Relaxed structures from a DFT study of Bi on Si's site in Si3N4 (P31c)

They can include metastable forms and reference structures, such as a clean host or a free molecule. Learned potentials proposed many of the starting structures, and made any amorphous part.

A periodic cell (BiN96Si71, charge -3), relaxed in r2SCAN:
168
Lattice="0 13.4278 0 11.6288 6.7139 0 -3.8763 6.7139 -11.2395" pbc="T T T"
Si 3.672 12.868 -11.235
Bi 4.704 15.948 -11.16
Si 1.612 17.234 -11.218
Si -0.189 19.578 -11.238
Si 2.527 23.589 -11.221
N 5.349 13.367 -11.089
N -2.685 8.836 -11.012
N 1.265 11.332 -11.009
N -2.468 13.503 -10.983
N 1.194 15.55 -11.015
N -2.594 17.974 -11.02
N 4.97 18.167 -11.014
N 1.456 20.1 -11.013
N 5.072 22.281 -11.016
N 2.712 9.346 -9.693
N -1.706 11.119 -9.746
N 2.866 13.136 -9.687
N -1.145 16.043 -9.717
N 2.173 17.806 -9.654
N -1.01 19.812 -9.711
N 6.726 19.817 -9.716
N 6.065 24.543 -9.715
Si 1.321 12.318 -9.586
Si -1.648 12.846 -9.618
Si 6.129 12.861 -9.604
N -0.001 13.424 -9.583
N 7.758 13.415 -9.608
Si 0.316 15.12 -9.569
Si 7.964 15.161 -9.642
N 6.43 15.87 -9.582
Si -2.557 19.019 -9.629
Si 5.196 19.005 -9.598
Si 2.267 19.551 -9.576
Si 4.181 21.846 -9.586
N 3.874 20.167 -9.532
N -0.014 8.957 -8.764
N 7.732 22.37 -8.773
Si -1.388 9.991 -8.486
Si -2.327 16.31 -8.482
Si 7.529 20.671 -8.464
Si -0.227 7.271 -8.444
Si 1.552 9.608 -8.431
N 3.838 15.653 -8.399
Si 6.397 23.414 -8.44
Si 3.625 13.952 -8.337
Si 5.447 16.309 -8.3
Si 2.487 16.704 -8.326
N -2.69 17.999 -8.252
N -2.672 8.844 -8.247
N 1.207 11.295 -8.207
N -2.461 13.441 -8.212
N 5.274 13.408 -8.19
N 1.216 15.53 -8.164
N 5.072 18.01 -8.172
N 1.417 20.178 -8.209
N 5.11 22.275 -8.203
N -1.707 15.751 -6.967
N -1.042 7.049 -6.916
N 2.171 9.033 -6.899
N -1.171 10.794 -6.93
N 6.586 10.807 -6.908
N 6.722 20.452 -6.914
Si 2.24 7.297 -6.779
Si 0.295 11.727 -6.789
Si 8.049 11.746 -6.835
N -0.03 13.42 -6.771
N 7.731 13.438 -6.819
N 2.78 13.659 -6.844
Si -1.647 14.019 -6.793
Si 6.106 13.998 -6.774
Si 9.042 14.566 -6.833
N 6.073 15.728 -6.786
N 2.673 17.582 -6.839
Si 4.17 18.447 -6.759
N 3.873 20.155 -6.756
Si 5.195 21.266 -6.792
Si 1.276 14.562 -6.69
N 0.016 17.958 -6.026
N 3.875 11.17 -5.918
N 7.746 17.905 -5.922
Si -1.344 16.936 -5.756
Si 9.322 17.23 -5.652
Si -0.221 6.19 -5.643
Si 2.512 10.154 -5.619
Si 5.454 10.532 -5.618
Si 3.633 12.851 -5.584
Si 6.404 16.873 -5.566
Si 1.528 17.217 -5.575
Si 7.517 19.597 -5.631
N 9.005 11.377 -5.487
N 1.416 6.724 -5.387
N 5.1 8.843 -5.4
N 1.234 11.31 -5.401
N 5.287 13.377 -5.392
N 8.948 15.551 -5.425
N 5.112 18.023 -5.377
N 9.155 20.12 -5.409
N 1.145 15.563 -5.332
N -1.215 2.757 -4.281
N -1.022 6.408 -4.104
N 2.729 9.317 -4.102
N 6.079 11.098 -4.087
N 2.842 13.098 -4.059
N 2.163 17.829 -4.064
N 9.973 17.773 -4.138
N 6.696 19.848 -4.108
Si 2.233 6.13 -3.966
N 3.868 6.71 -3.965
Si 4.201 8.405 -3.979
Si 1.282 12.323 -3.971
Si 9.077 12.292 -4.019
Si 6.122 12.84 -3.966
N -0.053 13.405 -3.958
N 7.752 13.423 -4.001
Si 8.081 15.12 -3.983
N 6.635 16.073 -4.041
Si 5.184 19.021 -3.965
Si 9.973 19.502 -4
Si 0.063 15.172 -3.676
N 3.943 15.675 -3.16
N 0.017 8.927 -3.144
N 7.781 8.902 -3.137
Si 9.396 9.586 -2.867
Si -0.223 7.243 -2.8
Si 7.546 7.21 -2.812
Si 1.587 9.575 -2.827
Si 6.443 9.955 -2.823
Si 3.633 14.006 -2.804
Si 5.478 16.335 -2.788
Si 2.568 16.676 -2.815
Si 10.301 16.679 -2.834
N 1.43 6.748 -2.586
N 5.135 8.814 -2.594
N 1.224 11.253 -2.612
N 8.944 11.284 -2.643
N 5.293 13.45 -2.59
N 1.423 15.435 -2.623
N 9.014 15.544 -2.607
N 5.113 18.021 -2.572
N 9.079 19.898 -2.588
N 10.589 8.611 -2.147
N 2.767 4.033 -1.271
N 6.722 7.013 -1.268
Si 10.1 7.21 -1.348
N 2.223 9.025 -1.299
N 6.618 10.799 -1.291
N 10.598 13.762 -1.277
N 10.496 17.47 -1.283
Si 4.18 4.992 -1.153
N 3.871 6.7 -1.158
Si 5.182 7.822 -1.164
Si 0.359 11.653 -1.167
Si 8.101 11.79 -1.21
N 7.743 13.483 -1.226
N 2.89 13.735 -1.247
Si 6.119 14.017 -1.171
Si 9.081 14.563 -1.172
N 6.052 15.753 -1.25
Si 2.235 7.288 -1.144
N 0.081 13.313 -1.14
Si 1.325 14.539 -1.143
N 0.061 4.544 -0.514
N 3.917 11.178 -0.309
N 7.76 17.897 -0.303
Si 1.461 3.833 -0.068
Si 2.572 10.134 -0.012
Si 11.41 12.79 -0.039
Si 9.337 17.245 -0.007

A periodic cell (BiN96Si71, charge -2, atomic moments summing to 0.7 μB), relaxed in r2SCAN:
168
Lattice="0 13.4278 0 11.6288 6.7139 0 -3.8763 6.7139 -11.2395" pbc="T T T"
Bi 4.703 16.014 -11.162
Si -1.349 16.855 -11.237
Si 2.514 23.578 -11.229
N 5.337 13.322 -11.088
N -2.674 8.837 -11.01
N 1.261 11.334 -11.014
N -2.461 13.512 -10.978
N 1.218 15.578 -11.03
N -2.633 17.987 -11.007
N 4.965 18.186 -10.984
N 1.427 20.11 -11.019
N 5.075 22.279 -11.014
N 2.714 9.348 -9.696
N -1.699 11.122 -9.733
N 2.869 13.144 -9.71
N -1.143 16.055 -9.701
N 2.172 17.817 -9.692
N -1.027 19.828 -9.706
N 6.732 19.841 -9.706
N 6.064 24.535 -9.709
Si 1.324 12.32 -9.593
Si 6.137 12.848 -9.606
Si -1.641 12.851 -9.618
N 0.008 13.435 -9.588
N 7.759 13.416 -9.612
Si 0.322 15.133 -9.596
Si 7.996 15.163 -9.618
Si -2.564 19.02 -9.608
Si 5.206 19.035 -9.575
Si 2.258 19.566 -9.59
Si 4.185 21.853 -9.586
N 6.526 15.938 -9.527
N 3.866 20.175 -9.529
N -0.002 8.955 -8.753
N 7.756 22.381 -8.739
Si -1.373 9.99 -8.476
N 3.864 15.685 -8.543
Si 7.539 20.685 -8.452
Si -0.231 7.271 -8.434
Si 1.561 9.609 -8.432
Si 3.656 13.971 -8.387
Si -2.302 16.318 -8.436
Si 2.499 16.721 -8.372
Si 6.406 23.414 -8.433
Si 5.494 16.333 -8.299
N -2.626 8.819 -8.23
N 1.217 11.3 -8.211
N -2.448 13.45 -8.213
N 5.289 13.423 -8.204
N 1.234 15.542 -8.196
N -2.666 18.005 -8.22
N 5.086 18.026 -8.162
N 1.412 20.162 -8.209
N 5.119 22.273 -8.203
N -1.033 7.025 -6.899
N 2.174 9.027 -6.9
N -1.167 10.799 -6.922
N 6.593 10.81 -6.904
N 2.821 13.696 -6.881
N -1.689 15.744 -6.905
N 2.685 17.57 -6.865
N 6.727 20.452 -6.906
Si 2.238 7.292 -6.785
Si 0.302 11.719 -6.795
Si 8.066 11.73 -6.802
N -0.009 13.422 -6.779
N 7.746 13.426 -6.799
Si -1.636 14.008 -6.799
Si 6.117 13.997 -6.777
Si 1.305 14.544 -6.773
Si 9.058 14.555 -6.813
N 6.038 15.726 -6.772
Si 4.181 18.456 -6.76
N 3.872 20.156 -6.755
Si 5.197 21.267 -6.791
N 3.871 11.176 -5.934
N -0.008 17.912 -5.938
N 7.742 17.896 -5.913
Si -0.227 6.171 -5.62
Si 2.517 10.149 -5.625
Si 5.45 10.536 -5.627
Si 3.644 12.858 -5.608
Si -1.357 16.874 -5.628
Si 6.392 16.87 -5.556
Si 9.321 17.229 -5.646
Si 1.553 17.258 -5.595
Si 7.52 19.589 -5.631
N 1.418 6.694 -5.396
N 5.093 8.848 -5.404
N 1.239 11.31 -5.407
N 8.998 11.325 -5.424
N 5.288 13.38 -5.401
N 1.201 15.563 -5.397
N 8.944 15.551 -5.412
N 5.106 18.027 -5.372
N 9.166 20.109 -5.422
N -1.169 2.628 -4.116
N -1.03 6.414 -4.091
N 2.723 9.32 -4.102
N 6.063 11.108 -4.101
N 2.839 13.112 -4.08
N 2.169 17.829 -4.068
N 9.98 17.786 -4.133
N 6.702 19.844 -4.105
Si 2.235 6.136 -3.962
N 3.867 6.713 -3.965
Si 4.196 8.409 -3.983
Si 1.306 12.297 -3.975
Si 9.067 12.306 -3.992
Si 6.116 12.843 -3.974
N -0.018 13.417 -3.981
N 7.743 13.428 -3.996
Si 0.29 15.131 -3.967
Si 8.064 15.126 -3.973
N 6.603 16.063 -4.034
Si 5.182 19.023 -3.96
Si 9.99 19.514 -4.022
N 0.01 8.933 -3.139
N 7.755 8.935 -3.132
N 3.874 15.672 -3.145
Si -0.229 7.249 -2.79
Si 7.54 7.24 -2.83
Si 1.582 9.573 -2.823
Si 9.352 9.598 -2.777
Si 6.407 9.99 -2.819
Si 3.639 13.992 -2.808
Si 5.434 16.326 -2.787
Si 2.516 16.696 -2.79
Si 10.291 16.68 -2.831
N 1.429 6.754 -2.586
N 5.125 8.821 -2.598
N 1.224 11.257 -2.608
N 8.94 11.297 -2.625
N 5.285 13.462 -2.602
N 1.263 15.507 -2.608
N 9.001 15.55 -2.601
N 5.089 18.016 -2.574
N 9.12 19.98 -2.634
N 10.099 8.804 -1.472
N 2.744 4.047 -1.262
N 6.729 7.011 -1.282
Si 10.064 7.141 -1.298
N 2.209 9.03 -1.288
N 6.496 10.912 -1.335
N 2.851 13.748 -1.271
N 10.597 13.771 -1.268
N 6.022 15.745 -1.254
N 10.483 17.488 -1.288
Si 4.169 4.998 -1.152
N 3.874 6.71 -1.157
Si 5.187 7.831 -1.174
Si 0.347 11.662 -1.171
Si 8.064 11.76 -1.192
N 0.057 13.336 -1.191
N 7.735 13.475 -1.214
Si 6.113 14.01 -1.174
Si 9.071 14.558 -1.168
Si 2.236 7.293 -1.141
Si 1.293 14.557 -1.149
N 0.059 4.561 -0.496
N 3.852 11.201 -0.305
N 7.75 17.878 -0.318
Si 1.45 3.842 -0.043
Si 7.537 6.128 -0.014
Si 5.422 10.573 -0.015
Si 11.413 12.808 -0.03
Si 3.651 12.892 0
Si 9.333 17.242 -0.004

A periodic cell (BiN96Si71, atomic moments summing to 0.7 μB), relaxed in r2SCAN:
168
Lattice="0 13.4278 0 11.6288 6.7139 0 -3.8763 6.7139 -11.2395" pbc="T T T"
Si -0.222 19.597 -11.237
Si 2.52 23.581 -11.224
N 5.315 13.39 -11.059
N 5.089 18.166 -11.05
N -2.72 8.855 -11.02
N 1.263 11.335 -11.014
N -2.472 13.435 -11.016
N 1.229 15.568 -11.02
Bi 4.771 15.979 -11.012
N -2.619 18.005 -11.018
N 1.43 20.104 -11.016
N 5.08 22.28 -11.01
N 2.712 9.338 -9.696
N -1.698 11.111 -9.717
N 2.863 13.145 -9.702
N -1.149 16.046 -9.713
N 2.21 17.811 -9.697
N -1.027 19.83 -9.708
N 6.73 19.831 -9.694
N 6.063 24.54 -9.71
Si 1.32 12.316 -9.588
Si -1.639 12.843 -9.608
Si 6.132 12.842 -9.592
N 0 13.43 -9.595
N 7.752 13.42 -9.612
Si 0.319 15.129 -9.596
Si 7.986 15.149 -9.609
Si -2.561 19.02 -9.607
Si 5.201 19.019 -9.591
Si 2.259 19.563 -9.587
N 3.877 20.156 -9.557
Si 4.185 21.848 -9.583
N 6.473 15.929 -9.549
N -0.01 8.95 -8.751
N 7.751 22.38 -8.748
N 3.881 15.673 -8.584
Si -0.226 7.263 -8.433
Si 1.559 9.605 -8.429
Si -1.372 9.979 -8.447
Si 3.654 13.949 -8.374
Si -2.304 16.318 -8.445
Si 2.5 16.716 -8.373
Si 7.534 20.693 -8.431
Si 6.402 23.415 -8.429
N -2.66 8.832 -8.229
N 1.209 11.295 -8.211
N -2.454 13.449 -8.22
N 5.294 13.424 -8.192
N 1.242 15.536 -8.2
Si 5.49 16.332 -8.245
N -2.67 18.003 -8.223
N 5.088 18.018 -8.173
N 1.417 20.158 -8.21
N 5.12 22.265 -8.204
N -1.037 7.026 -6.903
N 2.174 9.028 -6.899
N -1.169 10.798 -6.913
N 6.592 10.807 -6.898
N 2.829 13.704 -6.872
N -1.686 15.741 -6.917
N 2.702 17.553 -6.868
N 6.723 20.447 -6.901
Si 2.238 7.295 -6.784
Si 0.304 11.717 -6.789
Si 8.067 11.721 -6.799
N -0.007 13.421 -6.783
N 7.748 13.418 -6.792
Si -1.633 14.008 -6.8
Si 6.122 13.981 -6.759
Si 1.306 14.541 -6.774
Si 9.054 14.552 -6.806
N 6.056 15.718 -6.759
Si 4.183 18.461 -6.759
N 3.872 20.156 -6.763
Si 5.195 21.269 -6.784
N 3.874 11.178 -5.924
N 0 17.912 -5.945
N 7.744 17.898 -5.912
Si -0.228 6.17 -5.625
Si 2.52 10.148 -5.621
Si 5.452 10.536 -5.615
Si 3.646 12.857 -5.596
Si -1.347 16.873 -5.648
Si 9.321 17.231 -5.637
Si 1.56 17.258 -5.598
Si 7.522 19.589 -5.625
Si 6.401 16.875 -5.54
N 1.416 6.694 -5.399
N 5.096 8.849 -5.396
N 1.243 11.31 -5.405
N 9.002 11.313 -5.421
N 5.289 13.38 -5.386
N 1.213 15.564 -5.4
N 8.943 15.551 -5.41
N 5.11 18.028 -5.376
N 9.168 20.114 -5.423
N -1.033 6.409 -4.092
N 2.721 9.323 -4.094
N 6.07 11.107 -4.082
N 2.839 13.114 -4.072
N -1.153 16.046 -4.134
N 2.175 17.831 -4.07
N 9.978 17.796 -4.128
N 6.704 19.843 -4.1
Si 2.236 6.139 -3.971
N 3.867 6.718 -3.963
Si 4.196 8.415 -3.977
Si 1.308 12.297 -3.975
Si 9.068 12.3 -3.995
Si 6.119 12.842 -3.962
N -0.013 13.419 -3.981
N 7.748 13.424 -3.982
Si 0.309 15.124 -3.981
Si 8.066 15.125 -3.972
N 6.603 16.057 -4.028
Si 5.18 19.027 -3.964
Si 9.996 19.521 -4.024
N 0.007 8.941 -3.132
N 7.766 8.93 -3.121
N 3.875 15.668 -3.13
Si 7.538 7.234 -2.827
Si -0.23 7.258 -2.807
Si 1.579 9.583 -2.82
Si 9.361 9.591 -2.841
Si 6.424 9.977 -2.818
Si 3.642 13.985 -2.802
Si 5.436 16.327 -2.785
Si 2.519 16.694 -2.802
Si 10.291 16.695 -2.828
N 1.418 6.743 -2.59
N 5.13 8.829 -2.589
N 1.219 11.266 -2.602
N 8.949 11.283 -2.62
N 5.286 13.45 -2.584
N 1.252 15.521 -2.602
N 8.999 15.562 -2.601
N 5.085 18.017 -2.578
N 9.129 20 -2.632
N 10.012 8.86 -1.446
N 2.744 4.057 -1.262
N 6.731 7.017 -1.276
Si 10.044 7.171 -1.297
N 2.201 9.025 -1.284
N 6.622 10.818 -1.279
N 2.847 13.751 -1.262
N 10.581 13.773 -1.278
N 6.026 15.752 -1.25
N 10.479 17.503 -1.282
Si 4.187 5.008 -1.156
N 3.872 6.711 -1.156
Si 2.239 7.292 -1.166
Si 5.188 7.834 -1.171
Si 0.341 11.68 -1.171
Si 8.09 11.816 -1.207
N 0.035 13.364 -1.187
N 7.733 13.491 -1.204
Si 6.102 14.023 -1.163
Si 1.294 14.553 -1.16
Si 9.061 14.586 -1.174
N 0.155 4.621 -0.538
N 3.881 11.194 -0.316
N 7.758 17.887 -0.31
Si 1.556 3.805 -0.008
Si 7.525 6.13 -0.007
Si 2.537 10.147 -0.005
Si 5.448 10.554 -0.004
Si 11.363 12.891 -0.005
Si 9.335 17.24 -0.001

A periodic cell (BiN96Si71, charge -5), relaxed in r2SCAN:
168
Lattice="0 13.4278 0 11.6288 6.7139 0 -3.8763 6.7139 -11.2395" pbc="T T T"
Si 3.691 12.838 -11.238
Si 2.472 23.55 -11.218
Si 5.439 24.176 -11.234
N 5.448 12.775 -11.143
N -2.67 8.835 -11.019
N 1.204 11.295 -10.986
N -2.466 13.506 -10.971
N 1.214 15.561 -11.02
N -2.595 17.969 -11.017
N 5.065 18.277 -11.002
N 1.454 20.103 -11.017
N 5.067 22.358 -11.017
N 2.697 9.34 -9.679
N -1.705 11.118 -9.745
N 2.859 13.107 -9.691
Si 7.961 15.155 -9.654
N -1.132 16.042 -9.712
N 2.186 17.821 -9.67
N -1.006 19.815 -9.712
N 6.763 19.834 -9.674
Si 1.317 12.303 -9.587
Si -1.642 12.847 -9.615
Si 6.16 12.753 -9.569
N 0.007 13.426 -9.583
N 7.764 13.403 -9.594
Si 0.335 15.121 -9.579
N 6.47 15.915 -9.595
Si -2.552 19.015 -9.631
Si 5.211 19.053 -9.592
Si 2.282 19.57 -9.585
Si 4.202 21.883 -9.602
N 6.113 24.455 -9.613
N 3.871 20.207 -9.501
N -0.013 8.956 -8.756
N 7.776 22.344 -8.713
Si -1.388 9.991 -8.484
N 3.855 15.68 -8.483
Si -2.297 16.312 -8.46
Si -0.225 7.269 -8.442
Si 1.553 9.604 -8.421
Si 3.642 13.974 -8.395
Si 2.504 16.716 -8.353
Si 7.565 20.657 -8.425
Si 6.428 23.353 -8.385
N -2.662 8.837 -8.254
Si 5.462 16.343 -8.35
N 1.207 11.289 -8.198
N -2.427 13.425 -8.186
N 5.283 13.42 -8.217
N 1.237 15.536 -8.181
N -2.669 17.999 -8.243
N 5.079 18.037 -8.166
N 1.418 20.173 -8.207
N 5.119 22.252 -8.179
N -1.038 7.054 -6.913
N 2.175 9.03 -6.89
N -1.165 10.794 -6.926
N 6.615 10.784 -6.873
N 2.814 13.688 -6.874
N -1.671 15.756 -6.949
N 2.684 17.576 -6.851
N 6.734 20.445 -6.887
Si 2.245 7.295 -6.78
Si 0.302 11.728 -6.785
Si 8.059 11.751 -6.832
N -0.002 13.424 -6.774
N 7.729 13.443 -6.83
Si -1.618 14.023 -6.773
Si 6.105 14.014 -6.796
Si 9.043 14.568 -6.838
N 6.054 15.744 -6.807
Si 4.178 18.444 -6.757
Si 5.199 21.25 -6.777
Si 1.3 14.572 -6.703
N 3.873 20.148 -6.735
N 0.027 17.972 -6.034
N 3.886 11.172 -5.927
N 7.753 17.905 -5.917
Si -1.335 16.951 -5.732
Si -0.218 6.198 -5.635
Si 2.525 10.155 -5.616
Si 5.464 10.527 -5.608
Si 3.645 12.861 -5.608
Si 6.403 16.875 -5.575
Si 1.533 17.222 -5.587
Si 9.33 17.233 -5.643
Si 7.535 19.596 -5.61
N 9.025 11.409 -5.493
N 1.422 6.731 -5.384
N 5.099 8.84 -5.393
N 1.247 11.309 -5.403
N 5.295 13.38 -5.412
N 1.155 15.574 -5.352
N 8.948 15.554 -5.431
N 5.115 18.026 -5.37
N 9.175 20.114 -5.401
N -1.214 2.805 -4.252
N -1.016 6.425 -4.1
N 2.74 9.322 -4.098
N 6.077 11.105 -4.088
N 2.852 13.104 -4.083
N 2.17 17.837 -4.074
N 9.987 17.771 -4.135
N 6.706 19.846 -4.098
Si 2.238 6.137 -3.962
N 3.875 6.713 -3.953
Si 4.211 8.409 -3.965
Si 1.292 12.33 -3.975
Si 9.077 12.312 -4.014
Si 6.125 12.845 -3.977
N -0.038 13.405 -3.973
N 7.747 13.439 -4.023
Si 8.087 15.126 -3.981
N 6.639 16.08 -4.046
Si 5.196 19.024 -3.955
Si 9.988 19.505 -3.971
Si 0.044 15.185 -3.662
N 0.031 8.929 -3.16
N 3.949 15.683 -3.195
N 7.783 8.913 -3.132
Si 7.575 7.22 -2.806
Si -0.225 7.254 -2.784
Si 1.592 9.582 -2.824
Si 6.458 9.978 -2.808
Si 3.627 14.019 -2.818
Si 5.478 16.333 -2.791
Si 2.575 16.676 -2.83
Si 10.309 16.675 -2.821
Si 9.416 9.619 -2.748
N 1.456 15.418 -2.65
N 1.434 6.752 -2.581
N 5.14 8.826 -2.585
N 1.25 11.261 -2.614
N 8.938 11.327 -2.649
N 5.285 13.454 -2.612
N 9.021 15.543 -2.612
N 5.112 18.02 -2.567
N 9.095 19.904 -2.584
N 10.659 8.577 -2.196
N 2.767 4.031 -1.286
N 6.721 6.99 -1.281
Si 10.084 7.256 -1.257
N 2.225 9.025 -1.294
N 6.563 10.888 -1.32
N 2.898 13.741 -1.256
N 10.606 13.798 -1.258
N 6 15.725 -1.252
N 10.525 17.447 -1.292
N 3.877 6.704 -1.152
Si 5.201 7.821 -1.165
Si 0.356 11.658 -1.174
Si 8.133 11.759 -1.166
N 7.747 13.491 -1.232
Si 6.127 13.993 -1.188
Si 1.315 14.539 -1.16
Si 4.175 4.991 -1.15
Si 2.235 7.287 -1.133
N 0.097 13.314 -1.128
Si 9.072 14.6 -1.136
N 0.087 4.564 -0.535
N 3.907 11.18 -0.3
N 7.646 17.849 -0.341
Si 1.465 3.832 -0.074
Bi 8.634 9.038 -0.088
Si 2.569 10.134 -0.006
Si 5.494 10.543 0.001
Si 11.381 12.789 -0.024
Si 3.688 12.87 -0.004

A periodic cell (BiN96Si71, charge -4, atomic moments summing to 0.6 μB), relaxed in r2SCAN:
168
Lattice="0 13.4278 0 11.6288 6.7139 0 -3.8763 6.7139 -11.2395" pbc="T T T"
Si 3.678 12.817 -11.225
Si 1.611 17.251 -11.234
Si 2.499 23.558 -11.213
Si 5.449 23.999 -11.228
N 5.359 13.128 -11.064
N -2.672 8.838 -11.011
N 1.244 11.314 -10.995
N -2.462 13.51 -10.976
N 1.208 15.561 -11.016
N -2.601 17.985 -11.023
N 5.023 18.178 -11.017
N 1.455 20.101 -11.011
N 5.077 22.288 -11.008
N 2.707 9.331 -9.68
N -1.699 11.122 -9.741
N 2.859 13.12 -9.684
N -1.143 16.047 -9.723
N 2.182 17.811 -9.666
N -1.009 19.818 -9.709
N 6.743 19.816 -9.699
N 6.079 24.492 -9.67
Si 1.318 12.314 -9.581
Si -1.644 12.85 -9.612
Si 6.129 12.805 -9.581
N 0.003 13.429 -9.582
N 7.754 13.407 -9.593
Si 0.324 15.127 -9.576
Si 7.97 15.156 -9.638
N 6.477 15.911 -9.553
Si -2.56 19.024 -9.631
Si 5.209 19.006 -9.603
Si 2.274 19.554 -9.579
Si 4.19 21.845 -9.585
N 3.879 20.166 -9.527
N -0.009 8.961 -8.758
N 7.747 22.352 -8.75
Si -1.383 9.995 -8.478
N 3.852 15.661 -8.46
Si -2.319 16.31 -8.484
Si -0.225 7.275 -8.442
Si 1.556 9.608 -8.42
Si 3.636 13.957 -8.36
Si 7.543 20.659 -8.443
Si 6.408 23.381 -8.415
Si 5.46 16.322 -8.31
Si 2.501 16.706 -8.346
N -2.687 17.998 -8.255
N -2.654 8.84 -8.245
N 1.208 11.295 -8.198
N -2.447 13.432 -8.196
N 5.277 13.407 -8.183
N 1.228 15.535 -8.175
N 5.077 18.019 -8.168
N 1.421 20.178 -8.208
N 5.113 22.257 -8.189
N -1.69 15.758 -6.976
N -1.036 7.058 -6.913
N 2.175 9.035 -6.888
N -1.166 10.8 -6.92
N 6.597 10.798 -6.896
N 2.797 13.679 -6.855
N 6.729 20.45 -6.896
Si 2.246 7.3 -6.779
Si 0.299 11.734 -6.782
Si 8.048 11.757 -6.843
N -0.017 13.428 -6.773
N 7.73 13.45 -6.821
Si -1.634 14.026 -6.779
Si 6.103 14.009 -6.774
Si 9.047 14.573 -6.829
N 6.051 15.738 -6.777
N 2.687 17.574 -6.85
Si 4.177 18.448 -6.758
Si 5.198 21.258 -6.778
Si 1.288 14.572 -6.697
N 3.874 20.153 -6.747
N 0.031 17.975 -6.046
N 3.879 11.177 -5.922
N 7.751 17.912 -5.915
Si -1.338 16.96 -5.778
Si -0.213 6.201 -5.642
Si 2.518 10.161 -5.611
Si 5.457 10.535 -5.615
Si 3.638 12.861 -5.592
Si 6.405 16.882 -5.562
Si 1.536 17.225 -5.586
Si 9.328 17.242 -5.637
Si 7.529 19.603 -5.61
N 9.019 11.409 -5.506
N 1.425 6.733 -5.384
N 5.097 8.846 -5.394
N 1.24 11.316 -5.397
N 5.289 13.381 -5.393
N 8.953 15.561 -5.421
N 5.117 18.035 -5.37
N 9.167 20.125 -5.397
N 1.156 15.577 -5.344
N -1.217 2.785 -4.314
N -1.015 6.425 -4.107
N 2.734 9.331 -4.091
N 6.079 11.105 -4.092
N 2.848 13.104 -4.067
N 2.169 17.839 -4.07
N 9.97 17.788 -4.12
N 6.709 19.852 -4.089
Si 2.239 6.138 -3.963
N 3.875 6.717 -3.956
Si 4.205 8.414 -3.966
Si 1.283 12.338 -3.969
Si 9.077 12.318 -4.032
Si 6.123 12.846 -3.968
N -0.042 13.419 -3.967
N 7.748 13.442 -4.013
Si 8.085 15.132 -3.978
N 6.643 16.088 -4.035
Si 5.196 19.03 -3.954
Si 9.982 19.524 -3.964
Si 0.058 15.197 -3.685
N 3.953 15.685 -3.177
N 0.019 8.939 -3.141
N 7.782 8.918 -3.127
Si 9.412 9.621 -2.867
Si 7.57 7.223 -2.792
Si -0.22 7.254 -2.793
Si 1.583 9.594 -2.82
Si 6.446 9.973 -2.816
Si 3.628 14.02 -2.809
Si 5.483 16.338 -2.784
Si 2.576 16.681 -2.823
Si 10.3 16.688 -2.817
N 8.938 11.317 -2.668
N 1.435 6.757 -2.583
N 5.142 8.819 -2.585
N 1.218 11.272 -2.605
N 5.288 13.455 -2.598
N 1.453 15.426 -2.643
N 9.016 15.545 -2.6
N 5.118 18.025 -2.563
N 9.104 19.939 -2.561
N 10.646 8.642 -2.22
N 2.771 4.036 -1.276
N 6.734 7.003 -1.253
Si 10.086 7.34 -1.267
N 2.222 9.032 -1.297
N 6.57 10.866 -1.319
N 10.607 13.775 -1.269
N 10.494 17.47 -1.271
N 3.879 6.706 -1.151
Si 5.2 7.822 -1.157
Si 0.336 11.686 -1.163
Si 8.115 11.76 -1.199
N 7.749 13.473 -1.223
N 2.894 13.743 -1.248
Si 6.125 13.997 -1.178
Si 1.322 14.547 -1.152
Si 9.079 14.564 -1.158
N 6.03 15.733 -1.247
Si 4.181 4.995 -1.147
Si 2.241 7.295 -1.139
N 0.071 13.347 -1.123
N 0.081 4.555 -0.521
N 3.907 11.184 -0.303
N 7.716 17.847 -0.311
Si 1.469 3.833 -0.065
Bi 8.641 9.148 -0.007
Si 2.562 10.144 -0.013
Si 11.41 12.792 -0.033
Si 3.686 12.871 0.001
